Relaxed structures: Ta8Mo

Films of Ta8Mo were cut with (100), (110) or (101) faces. Each has the bulk's composition, and bare surfaces. Indices refer to the conventional cell of the ordered crystal (I4/mmm). On the cubic axes of the simpler crystal in which Mo and Ta aren't told apart, (100) is of the type {100}, (110) is of the type {110} and (101) is of the type {310}. The in-plane lattice was held at the bulk's, and all atoms relaxed.

The (100) surface of Ta8Mo (I4/mmm), 14.7 Å film, relaxed in r2SCAN:
27
Lattice="9.8707 0 0 0 3.277 0 0 0 26.048" pbc="T T F"
Ta 0 0 6.61
Ta 3.384 0 6.669
Ta 6.487 0 6.669
Ta 1.65 1.639 8.042
Ta 8.22 1.639 8.042
Mo 4.935 1.639 8.089
Ta 0 0 9.663
Ta 3.303 0 9.705
Ta 6.568 0 9.705
Ta 1.598 1.639 11.427
Ta 4.935 1.639 11.408
Ta 8.273 1.639 11.427
Mo 0 0 13.024
Ta 3.299 0 13.024
Ta 6.572 0 13.024
Ta 1.598 1.639 14.621
Ta 4.935 1.639 14.64
Ta 8.273 1.639 14.621
Ta 3.303 0 16.343
Ta 6.568 0 16.343
Ta 0 0 16.385
Ta 1.65 1.639 18.006
Mo 4.935 1.639 17.959
Ta 8.22 1.639 18.006
Ta 0 0 19.438
Ta 3.384 0 19.379
Ta 6.487 0 19.379

The (100) surface of Ta8Mo (I4/mmm), 14.7 Å film, relaxed in PBEsol:
27
Lattice="9.7999 0 0 0 3.2522 0 0 0 26.048" pbc="T T F"
Ta 0 0 6.639
Ta 3.357 0 6.699
Ta 6.443 0 6.699
Ta 1.639 1.626 8.078
Mo 4.9 1.626 8.128
Ta 8.16 1.626 8.078
Ta 0 0 9.69
Ta 3.28 0 9.724
Ta 6.52 0 9.724
Ta 1.59 1.626 11.438
Ta 4.9 1.626 11.419
Ta 8.21 1.626 11.438
Mo 0 0 13.024
Ta 3.266 0 13.024
Ta 6.534 0 13.024
Ta 1.59 1.626 14.61
Ta 4.9 1.626 14.629
Ta 8.21 1.626 14.61
Ta 3.28 0 16.324
Ta 6.52 0 16.324
Ta 0 0 16.358
Mo 4.9 1.626 17.92
Ta 1.639 1.626 17.97
Ta 8.16 1.626 17.97
Ta 3.357 0 19.349
Ta 6.443 0 19.349
Ta 0 0 19.409

The (110) surface of Ta8Mo (I4/mmm), 13.9 Å film, relaxed in r2SCAN:
18
Lattice="7.1694 -0.0006 0 -0.7487 3.1904 0 0 0 24.5622" pbc="T T F"
Ta 4.495 1.055 6.535
Ta 1.926 2.135 6.535
Ta 0 0 6.675
Ta 2.231 0.524 8.792
Mo -0.374 1.595 8.818
Ta 4.19 2.666 8.792
Ta 0 0 11.068
Ta 4.517 1.06 11.131
Ta 1.904 2.13 11.131
Ta 2.278 0.535 13.431
Ta 4.142 2.655 13.431
Ta -0.374 1.595 13.494
Mo 0 0 15.744
Ta 4.564 1.071 15.77
Ta 1.857 2.119 15.77
Ta -0.374 1.595 17.887
Ta 2.3 0.54 18.027
Ta 4.121 2.65 18.027

The (110) surface of Ta8Mo (I4/mmm), 13.9 Å film, relaxed in PBEsol:
18
Lattice="7.1178 0 0 -0.743 3.1662 0 0 0 24.5622" pbc="T T F"
Ta 4.472 1.049 6.573
Ta 1.903 2.117 6.573
Ta 0 0 6.688
Ta 2.216 0.52 8.817
Mo -0.371 1.583 8.836
Ta 4.159 2.646 8.817
Ta 0 0 11.079
Ta 4.489 1.053 11.135
Ta 1.886 2.113 11.135
Ta 2.258 0.53 13.427
Ta 4.117 2.636 13.427
Ta -0.371 1.583 13.484
Mo 0 0 15.727
Ta 4.53 1.063 15.745
Ta 1.845 2.103 15.745
Ta -0.371 1.583 17.874
Ta 2.274 0.534 17.989
Ta 4.1 2.633 17.989

The (101) surface of Ta8Mo (I4/mmm), 12.3 Å film, relaxed in r2SCAN:
36
Lattice="7.1694 -0.0001 0 -0.3743 7.1596 0 0 0 24.341" pbc="T T F"
Ta 4.197 2.821 6.641
Ta 1.848 0.454 6.686
Ta 6.439 5.291 6.686
Mo 6.528 0.608 7.518
Ta 1.572 3.081 7.465
Ta 3.8 5.429 7.465
Ta 3.821 0.952 8.532
Ta 6.044 3.294 8.532
Ta 1.161 5.703 8.549
Ta 3.405 3.573 9.53
Ta 1.097 1.179 9.553
Ta 5.674 6.003 9.553
Mo 5.678 1.416 10.626
Ta 0.784 3.82 10.624
Ta 3.021 6.177 10.624
Ta 3.081 1.66 11.671
Ta 5.299 3.996 11.671
Ta 0.4 6.425 11.68
Ta 0.347 1.892 12.67
Ta 2.653 4.286 12.661
Ta 4.924 6.714 12.67
Mo 4.919 2.136 13.715
Ta 0.032 4.534 13.717
Ta 2.269 6.891 13.717
Ta 2.331 2.372 14.788
Ta 4.548 4.708 14.788
Ta -0.352 7.138 14.811
Ta 4.553 0.257 15.809
Ta 6.776 2.599 15.809
Ta 1.892 5.008 15.792
Mo 4.069 2.943 16.823
Ta 1.856 0.47 16.876
Ta 6.422 5.282 16.876
Ta 6.4 0.73 17.7
Ta 1.58 3.098 17.655
Ta 3.784 5.42 17.655

The (101) surface of Ta8Mo (I4/mmm), 12.3 Å film, relaxed in PBEsol:
36
Lattice="7.1178 0 0 -0.3715 7.1081 0 0 0 24.341" pbc="T T F"
Ta 1.834 0.447 6.711
Ta 4.179 2.79 6.672
Ta 6.396 5.253 6.711
Ta 1.567 3.051 7.496
Ta 3.781 5.384 7.496
Mo 6.476 0.609 7.556
Ta 3.8 0.936 8.556
Ta 6.01 3.264 8.556
Ta 1.157 5.657 8.569
Ta 3.392 3.536 9.545
Ta 1.104 1.168 9.572
Ta 5.638 5.945 9.572
Mo 5.642 1.401 10.64
Ta 0.782 3.783 10.635
Ta 3.01 6.13 10.635
Ta 3.055 1.646 11.672
Ta 5.262 3.971 11.672
Ta 0.395 6.381 11.678
Ta 0.348 1.88 12.669
Ta 2.636 4.253 12.663
Ta 4.888 6.663 12.669
Mo 4.879 2.125 13.701
Ta 0.022 4.504 13.706
Ta 2.25 6.852 13.706
Ta 2.299 2.358 14.769
Ta 4.511 4.689 14.769
Ta -0.361 7.098 14.796
Ta 4.511 0.262 15.785
Ta 6.721 2.59 15.785
Ta 1.874 4.977 15.772
Ta 1.836 0.475 16.845
Mo 4.044 2.917 16.785
Ta 6.368 5.25 16.845
Ta 1.569 3.079 17.63
Ta 3.753 5.381 17.63
Ta 6.342 0.736 17.669
